Relaxed structures: CuMoF6

In CuMoF6, every Cu atom was replaced by Fe or Zn. Each began in the structure of CuMoF6, and the atoms and the lattice relaxed within its symmetry.

ZnMoF6 (R-3), spin-polarized, relaxed in PBEsol (GPAW):
{"group": "R-3", "cell": {"a": 5.149, "c": 13.93}, "sites": [["F", "18f", 0.0076, 0.626, 0.249], ["Mo", "3b", 0, 0, 0.5], ["Zn", "3a", 0, 0, 0]]}

FeMoF6 (R-3), held on the lattice of CuMoF6, spin-polarized, relaxed in PBEsol (GPAW):
{"group": "R-3", "cell": {"a": 5.072, "c": 14.056}, "sites": [["F", "18f", 0.0022, 0.634, 0.2494], ["Fe", "3a", 0, 0, 0], ["Mo", "3b", 0, 0, 0.5]]}
